V4MoW3 (Fmmm)

This crystal was derived from VMo (Cmmm) by replacing 75% of the Mo by W in an ordered pattern.

Structure relaxed by r2SCAN in a DFT program. Relaxed separately: the hybrid HSE06, PBEsol and the machine-learned potential SevenNet-0.

Computing times, on virtual CPUs of a shared AMD EPYC server
Method | k-points | One run
r2SCAN | 9×9×9 | 77 s on 1 CPU
PBEsol | 9×9×9 | 52 s on 1 CPU
r2SCAN+SOC | 9×9×9 | 65 s on 4 CPUs
HSE06 | 7×7×7 | 47 s on 6 CPUs
HSEsol | 7×7×7 | 47 s on 6 CPUs
SevenNet-0 | n/a | under 1 s on 1 CPU
One run is the wall time to compute the 8-atom cell from scratch, at fixed geometry with those k-points, plus any analysis of its bands, orbitals and charges, which differs between methods.

HSE06 tends to make a metal's bands too wide and its moments too large, so a GGA is often nearer to measurement. The density of states is a broadened average over interpolated bands, and can be 20% or more from the value at the Fermi level itself.

data_V4MoW3
_symmetry_space_group_name_H-M 'Fmmm'
_symmetry_Int_Tables_number 69
_cell_length_a 6.175
_cell_length_b 8.509
_cell_length_c 8.864
_cell_angle_alpha 90
_cell_angle_beta 90
_cell_angle_gamma 90
loop_
_atom_site_label
_atom_site_fract_x
_atom_site_fract_y
_atom_site_fract_z
V1 0 0.25 0.25
V2 0.25 0.25 0
W1 0.25 0 0.25
W2 0 0 0.5
Mo1 0 0 0

Property | r2SCAN | HSE06 | PBEsol | SevenNet-0
Formation energy (eV/atom) | −0.078 | −0.080 | −0.077 | −0.137
Volume per atom (Å³) | 14.55 | 14.42 | 14.29 | 14.85
Bulk modulus (GPa) | n/a | 261 | 254 | n/a
Density of states within 0.4 eV of E_F (states/eV per atom) | 0.91 | 0.73 | 0.92 | n/a
Shear modulus (GPa) | n/a | n/a | 86 | n/a
Debye temperature from elasticity (K) | n/a | n/a | 364 | n/a

It has no band gap in r2SCAN, and the states at the Fermi level are mainly V d. It has none in HSE06 or HSEsol either.

At 0 K, r2SCAN finds no imaginary vibration at the zone centre, though SevenNet-0 finds almost no stiffness against one strain.